Relaxed structures: ScNiSn

Films of ScNiSn with (110) faces were cut to different thicknesses. Each has the bulk's composition, and bare surfaces. The in-plane lattice was held at the bulk's, and all atoms relaxed.

The (110) surface of ScNiSn (F-43m), 4.3 Å film, relaxed in r2SCAN (VASP):
6
Lattice="6.1384 0 0 0 4.3405 0 0 0 15.1527" pbc="T T F"
Sn 6.068 2.17 6.489
Sc 3.068 2.17 6.596
Ni 4.676 0 6.702
Ni 1.606 2.17 8.451
Sc 6.137 0 8.557
Sn 2.998 0 8.664

The (110) surface of ScNiSn (F-43m), 4.3 Å film, relaxed in PBEsol (Quantum ESPRESSO):
6
Lattice="6.0915 0 0 0 4.3074 0 0 0 15.1527" pbc="T T F"
Sn 6.021 2.154 6.498
Sc 3.046 2.154 6.604
Ni 4.639 0 6.702
Sc 0 0 8.549
Ni 1.593 2.154 8.451
Sn 2.975 0 8.655

The (110) surface of ScNiSn (F-43m), 4.3 Å film, relaxed in LDA (SIESTA):
6
Lattice="6.0251 0 0 0 4.2604 0 0 0 15.1527" pbc="T T F"
Sn 5.974 2.13 6.44
Ni 4.57 0 6.715
Sc 3.013 2.13 6.654
Ni 1.558 2.13 8.437
Sc 0 0 8.499
Sn 2.961 0 8.713

The (110) surface of ScNiSn (F-43m), 6.5 Å film, relaxed in r2SCAN (VASP):
9
Lattice="6.1384 0 0 0 4.3405 0 0 0 17.3054" pbc="T T F"
Sn 6.053 2.17 6.473
Ni 4.682 0 6.626
Sc 3.057 2.17 6.58
Sc 0.001 0 8.653
Sn 3.055 0 8.653
Ni 1.588 2.17 8.653
Ni 4.682 0 10.679
Sc 3.057 2.17 10.726
Sn 6.053 2.17 10.832

The (110) surface of ScNiSn (F-43m), 6.5 Å film, relaxed in PBEsol (Quantum ESPRESSO):
9
Lattice="6.0915 0 0 0 4.3074 0 0 0 17.3054" pbc="T T F"
Sn 6.018 2.154 6.5
Ni 4.636 0 6.635
Sc 3.037 2.154 6.584
Sn 3.029 0 8.653
Sc 6.087 0 8.653
Ni 1.574 2.154 8.653
Ni 4.636 0 10.67
Sc 3.037 2.154 10.721
Sn 6.018 2.154 10.805

The (110) surface of ScNiSn (F-43m), 6.5 Å film, relaxed in LDA (SIESTA):
9
Lattice="6.0251 0 0 0 4.2604 0 0 0 17.3054" pbc="T T F"
Sn 5.987 2.13 6.49
Sc 3.026 2.13 6.619
Ni 4.579 0 6.664
Sn 2.96 0 8.653
Sc 5.977 0 8.653
Ni 1.535 2.13 8.653
Ni 4.579 0 10.641
Sc 3.026 2.13 10.686
Sn 5.987 2.13 10.815

The (110) surface of ScNiSn (F-43m), 8.6 Å film, relaxed in r2SCAN (VASP):
12
Lattice="6.1384 0 0 0 4.3405 0 0 0 19.458" pbc="T T F"
Sn 6.02 2.17 6.514
Ni 4.696 0 6.626
Sc 3.064 2.17 6.606
Ni 1.543 2.17 8.585
Sc 0.015 0 8.663
Sn 3.077 0 8.673
Sn 0.007 2.17 10.785
Sc 3.084 2.17 10.795
Ni 4.613 0 10.873
Ni 1.627 2.17 12.832
Sn 2.951 0 12.945
Sc 6.133 0 12.852

The (110) surface of ScNiSn (F-43m), 8.6 Å film, relaxed in PBEsol (Quantum ESPRESSO):
12
Lattice="6.0915 0 0 0 4.3074 0 0 0 19.458" pbc="T T F"
Sn 5.98 2.154 6.547
Ni 4.646 0 6.649
Sc 3.044 2.154 6.625
Ni 1.538 2.154 8.591
Sc 0.015 0 8.665
Sn 3.052 0 8.689
Sn 0.006 2.154 10.769
Sc 3.061 2.154 10.793
Ni 4.583 0 10.867
Sc 6.089 0 12.833
Ni 1.6 2.154 12.81
Sn 2.935 0 12.911

The (110) surface of ScNiSn (F-43m), 8.6 Å film, relaxed in LDA (SIESTA):
12
Lattice="6.0251 0 0 0 4.2604 0 0 0 19.458" pbc="T T F"
Sn 5.949 2.13 6.541
Ni 4.587 0 6.692
Sc 3.028 2.13 6.672
Ni 1.512 2.13 8.602
Sn 3.003 0 8.714
Sc 6.021 0 8.66
Sn 6.016 2.13 10.744
Sc 3.008 2.13 10.798
Ni 4.525 0 10.856
Sc 0.015 0 12.786
Ni 1.574 2.13 12.766
Sn 2.937 0 12.917

The (110) surface of ScNiSn (F-43m), 10.8 Å film, relaxed in r2SCAN (VASP):
15
Lattice="6.1384 0 0 0 4.3405 0 0 0 21.6107" pbc="T T F"
Sn 6.033 2.17 6.486
Ni 4.704 0 6.597
Sc 3.061 2.17 6.581
Ni 1.542 2.17 8.571
Sc 0.015 0 8.667
Sn 3.086 0 8.661
Ni 4.59 0 10.805
Sc 3.043 2.17 10.805
Sn 6.128 2.17 10.805
Sc 0.015 0 12.943
Sn 3.086 0 12.95
Ni 1.542 2.17 13.039
Ni 4.704 0 15.013
Sc 3.061 2.17 15.029
Sn 6.033 2.17 15.124

The (110) surface of ScNiSn (F-43m), 10.8 Å film, relaxed in PBEsol (Quantum ESPRESSO):
15
Lattice="6.0915 0 0 0 4.3074 0 0 0 21.6107" pbc="T T F"
Sn 5.995 2.154 6.527
Ni 4.654 0 6.626
Sc 3.043 2.154 6.613
Ni 1.533 2.154 8.591
Sc 0.01 0 8.679
Sn 3.056 0 8.682
Ni 4.561 0 10.805
Sc 3.025 2.154 10.805
Sn 6.088 2.154 10.805
Sc 0.01 0 12.932
Sn 3.056 0 12.928
Ni 1.533 2.154 13.019
Ni 4.654 0 14.984
Sc 3.043 2.154 14.998
Sn 5.995 2.154 15.084

The (110) surface of ScNiSn (F-43m), 10.8 Å film, relaxed in LDA (SIESTA):
15
Lattice="6.0251 0 0 0 4.2604 0 0 0 21.6107" pbc="T T F"
Sn 5.961 2.13 6.539
Ni 4.596 0 6.686
Sc 3.028 2.13 6.675
Ni 1.51 2.13 8.62
Sn 3.003 0 8.715
Sc 6.016 0 8.686
Ni 4.512 0 10.805
Sc 2.993 2.13 10.805
Sn 6.023 2.13 10.805
Sn 3.003 0 12.896
Sc 6.016 0 12.924
Ni 1.51 2.13 12.991
Ni 4.596 0 14.925
Sc 3.028 2.13 14.936
Sn 5.961 2.13 15.072
